Relaxed structures: PbZnTe2

Sheets with different numbers of (0001) layers were taken from layered PbZnTe2, stacked as in the bulk. Indices refer to the conventional cell of the ordered crystal (P3m1). Each sheet stands free in vacuum, and its atoms and in-plane lattice relaxed.

PbZnTe2 (P3m1), relaxed in HSE06+D3 (VASP):
{"group": "P3m1", "cell": {"a": 4.349, "c": 17.122}, "sites": [["Pb", "1a", 0, 0, 0.5599], ["Pb", "1b", "1/3", "2/3", 0.94], ["Te", "1b", "1/3", "2/3", 0.3538], ["Te", "1b", "1/3", "2/3", 0.6538], ["Te", "1c", "2/3", "1/3", 0.1459], ["Te", "1c", "2/3", "1/3", 0.8458], ["Zn", "1a", 0, 0, 0.3864], ["Zn", "1b", "1/3", "2/3", 0.1144]]}

PbZnTe2 (P3m1), relaxed in rVV10 (our DFT code):
{"group": "P3m1", "cell": {"a": 4.417, "c": 16.879}, "sites": [["Pb", "1a", 0, 0, 0.5622], ["Pb", "1b", "1/3", "2/3", 0.9379], ["Te", "1b", "1/3", "2/3", 0.3495], ["Te", "1b", "1/3", "2/3", 0.6603], ["Te", "1c", "2/3", "1/3", 0.1498], ["Te", "1c", "2/3", "1/3", 0.8393], ["Zn", "1a", 0, 0, 0.3867], ["Zn", "1b", "1/3", "2/3", 0.1143]]}

PbZnTe2 (P3m1), relaxed in r2SCAN+D3(BJ) (our DFT code):
{"group": "P3m1", "cell": {"a": 4.333, "c": 16.955}, "sites": [["Pb", "1a", 0, 0, 0.5581], ["Pb", "1b", "1/3", "2/3", 0.9418], ["Te", "1b", "1/3", "2/3", 0.3523], ["Te", "1b", "1/3", "2/3", 0.6543], ["Te", "1c", "2/3", "1/3", 0.1472], ["Te", "1c", "2/3", "1/3", 0.8454], ["Zn", "1a", 0, 0, 0.3868], ["Zn", "1b", "1/3", "2/3", 0.1141]]}

A sheet of PbZnTe2 (P3m1), 1 layer, relaxed in HSE06+D3 (VASP):
4
Lattice="4.339 0 0 -2.1695 3.7577 0 0 0 18.2416" pbc="T T F"
Te 2.17 1.253 6.534
Pb 0 2.505 8.153
Zn 0 2.505 11.14
Te 2.17 1.253 11.721

A sheet of PbZnTe2 (P3m1), 1 layer, relaxed in rVV10 (our DFT code):
4
Lattice="4.3885 0 0 -2.1943 3.8006 0 0 0 18.2416" pbc="T T F"
Te 2.194 1.267 6.482
Pb 0 2.534 8.153
Zn 0 2.534 11.132
Te 2.194 1.267 11.78

A sheet of PbZnTe2 (P3m1), 1 layer, relaxed in r2SCAN+D3(BJ) (our DFT code):
4
Lattice="4.3236 0 0 -2.1618 3.7444 0 0 0 18.2416" pbc="T T F"
Te 2.162 1.248 6.546
Pb 0 2.496 8.185
Zn 0 2.496 11.108
Te 2.162 1.248 11.707

A sheet of PbZnTe2 (P3m1), 2 layers, relaxed in HSE06+D3 (VASP):
8
Lattice="4.3435 0 0 -2.1718 3.7616 0 0 0 26.8588" pbc="T T F"
Te 2.172 1.254 6.484
Pb 0 2.508 8.099
Zn 0 2.508 11.083
Te 2.172 1.254 11.641
Te 0 2.508 15.222
Zn 0 0 15.783
Pb 0 0 18.766
Te 0 2.508 20.381

A sheet of PbZnTe2 (P3m1), 2 layers, relaxed in rVV10 (our DFT code):
8
Lattice="4.397 0 0 -2.1985 3.8079 0 0 0 26.8588" pbc="T T F"
Te 2.198 1.269 6.461
Pb 0 2.539 8.125
Zn 0 2.539 11.095
Te 2.198 1.269 11.736
Te 0 2.539 15.127
Zn 0 0 15.774
Pb 0 0 18.738
Te 0 2.539 20.402

A sheet of PbZnTe2 (P3m1), 2 layers, relaxed in r2SCAN+D3(BJ) (our DFT code):
8
Lattice="4.3292 0 0 -2.1646 3.7492 0 0 0 26.8588" pbc="T T F"
Te 2.165 1.25 6.554
Pb 0 2.499 8.189
Zn 0 2.499 11.109
Te 2.165 1.25 11.685
Te 0 2.499 15.176
Zn 0 0 15.761
Pb 0 0 18.675
Te 0 2.499 20.309
